Relaxed structures: ScInGaN3

In ScInGaN3, one Sc atom in 8 was replaced by Ti or Pb. All runs used one cell of 48 atoms, in which the atoms and the lattice relaxed.

ScInGaN3 (P-3m1), relaxed in r2SCAN:
{"group": "P-3m1", "cell": {"a": 3.171, "c": 15.326}, "sites": [["Ga", "2d", "1/3", "2/3", 0.3323], ["In", "1a", 0, 0, 0], ["In", "1b", 0, 0, 0.5], ["N", "2c", 0, 0, 0.2558], ["N", "2d", "1/3", "2/3", 0.0902], ["N", "2d", "1/3", "2/3", 0.5914], ["Sc", "2d", "1/3", "2/3", 0.8274]]}

ScInGaN3 (P-3m1), relaxed in PBEsol:
{"group": "P-3m1", "cell": {"a": 3.165, "c": 15.261}, "sites": [["Ga", "2d", "1/3", "2/3", 0.6684], ["In", "1a", 0, 0, 0], ["In", "1b", 0, 0, 0.5], ["N", "2c", 0, 0, 0.2548], ["N", "2d", "1/3", "2/3", 0.4079], ["N", "2d", "1/3", "2/3", 0.9094], ["Sc", "2d", "1/3", "2/3", 0.1723]]}

Ti substituting for Sc in ScInGaN3 (P-3m1), 1 in 8, spin-polarized, relaxed in r2SCAN:
{"group": "P3m1", "cell": {"a": 6.324, "c": 15.339}, "sites": [["Ga", "1a", 0, 0, 0.6678], ["Ga", "1c", "2/3", "1/3", 0.3345], ["Ga", "3d", 0.0002, 0.5001, 0.6677], ["Ga", "3d", 0.1658, 0.3317, 0.3315], ["In", "1b", "1/3", "2/3", 0.0004], ["In", "1b", "1/3", "2/3", 0.4995], ["In", "3d", 0.3329, 0.1665, 0.5001], ["In", "3d", 0.3334, 0.1667, 0.0002], ["N", "1a", 0, 0, 0.4091], ["N", "1a", 0, 0, 0.9099], ["N", "1b", "1/3", "2/3", 0.2555], ["N", "1b", "1/3", "2/3", 0.7444], ["N", "1c", "2/3", "1/3", 0.0904], ["N", "1c", "2/3", "1/3", 0.5915], ["N", "3d", 0.0008, 0.5004, 0.9104], ["N", "3d", 0.1634, 0.3267, 0.0912], ["N", "3d", 0.167, 0.3339, 0.5914], ["N", "3d", 0.3241, 0.1621, 0.2545], ["N", "3d", 0.3335, 0.1667, 0.7444], ["N", "3d", 0.5009, 0.0017, 0.4075], ["Sc", "1c", "2/3", "1/3", 0.8276], ["Sc", "3d", 0.1666, 0.3332, 0.8275], ["Sc", "3d", 0.5001, 0.0003, 0.1729], ["Ti", "1a", 0, 0, 0.172]]}

Ti substituting for Sc in ScInGaN3 (P-3m1), 1 in 8, spin-polarized, relaxed in PBEsol:
{"group": "P3m1", "cell": {"a": 6.312, "c": 15.287}, "sites": [["Ga", "1a", 0, 0, 0.6687], ["Ga", "1c", "2/3", "1/3", 0.3346], ["Ga", "3d", 0.0002, 0.5001, 0.6684], ["Ga", "3d", 0.1659, 0.3319, 0.331], ["In", "1b", "1/3", "2/3", 0.0003], ["In", "1b", "1/3", "2/3", 0.4997], ["In", "3d", 0.3328, 0.1664, 0.5003], ["In", "3d", 0.3335, 0.1668, 0], ["N", "1a", 0, 0, 0.4079], ["N", "1a", 0, 0, 0.91], ["N", "1b", "1/3", "2/3", 0.2545], ["N", "1b", "1/3", "2/3", 0.7455], ["N", "1c", "2/3", "1/3", 0.0903], ["N", "1c", "2/3", "1/3", 0.5924], ["N", "3d", 0.0011, 0.5006, 0.9103], ["N", "3d", 0.1626, 0.3252, 0.0921], ["N", "3d", 0.1669, 0.3339, 0.5921], ["N", "3d", 0.3207, 0.1604, 0.2523], ["N", "3d", 0.3333, 0.1667, 0.7457], ["N", "3d", 0.5012, 0.0025, 0.4061], ["Sc", "1c", "2/3", "1/3", 0.8279], ["Sc", "3d", 0.1666, 0.3333, 0.8278], ["Sc", "3d", 0.5001, 0.0002, 0.1726], ["Ti", "1a", 0, 0, 0.1719]]}

Pb substituting for Sc in ScInGaN3 (P-3m1), 1 in 8, relaxed in r2SCAN:
{"group": "P3m1", "cell": {"a": 6.372, "c": 15.458}, "sites": [["Ga", "1a", 0, 0, 0.6674], ["Ga", "1c", "2/3", "1/3", 0.3361], ["Ga", "3d", 0.1683, 0.3366, 0.3362], ["Ga", "3d", 0.5001, 0.0003, 0.6677], ["In", "1b", "1/3", "2/3", 0.5027], ["In", "1b", "1/3", "2/3", 0.9937], ["In", "3d", 0.3329, 0.1664, 0.5015], ["In", "3d", 0.335, 0.1675, 0.9974], ["N", "1a", 0, 0, 0.4098], ["N", "1a", 0, 0, 0.9084], ["N", "1b", "1/3", "2/3", 0.2552], ["N", "1b", "1/3", "2/3", 0.744], ["N", "1c", "2/3", "1/3", 0.0909], ["N", "1c", "2/3", "1/3", 0.5916], ["N", "3d", 0.0036, 0.5018, 0.4112], ["N", "3d", 0.1662, 0.3324, 0.5924], ["N", "3d", 0.1731, 0.3462, 0.0842], ["N", "3d", 0.3332, 0.1666, 0.7436], ["N", "3d", 0.3462, 0.1731, 0.2608], ["N", "3d", 0.501, 0.0019, 0.9073], ["Pb", "1a", 0, 0, 0.1723], ["Sc", "1c", "2/3", "1/3", 0.8257], ["Sc", "3d", 0.1663, 0.3326, 0.8257], ["Sc", "3d", 0.5001, 0.0002, 0.1728]]}

Pb substituting for Sc in ScInGaN3 (P-3m1), 1 in 8, relaxed in PBEsol:
{"group": "P3m1", "cell": {"a": 6.359, "c": 15.403}, "sites": [["Ga", "1a", 0, 0, 0.6682], ["Ga", "1c", "2/3", "1/3", 0.3362], ["Ga", "3d", 0.1683, 0.3366, 0.3355], ["Ga", "3d", 0.5001, 0.0002, 0.6685], ["In", "1b", "1/3", "2/3", 0.5027], ["In", "1b", "1/3", "2/3", 0.993], ["In", "3d", 0.3327, 0.1664, 0.5016], ["In", "3d", 0.3351, 0.1676, 0.9972], ["N", "1a", 0, 0, 0.4093], ["N", "1a", 0, 0, 0.9078], ["N", "1b", "1/3", "2/3", 0.2541], ["N", "1b", "1/3", "2/3", 0.745], ["N", "1c", "2/3", "1/3", 0.0914], ["N", "1c", "2/3", "1/3", 0.5923], ["N", "3d", 0.0034, 0.5017, 0.4106], ["N", "3d", 0.1662, 0.3324, 0.5931], ["N", "3d", 0.1735, 0.3469, 0.0843], ["N", "3d", 0.3332, 0.1666, 0.7446], ["N", "3d", 0.3463, 0.1732, 0.26], ["N", "3d", 0.501, 0.0021, 0.9068], ["Pb", "1a", 0, 0, 0.1719], ["Sc", "1c", "2/3", "1/3", 0.8259], ["Sc", "3d", 0.1663, 0.3325, 0.8259], ["Sc", "3d", 0.5001, 0.0003, 0.1725]]}
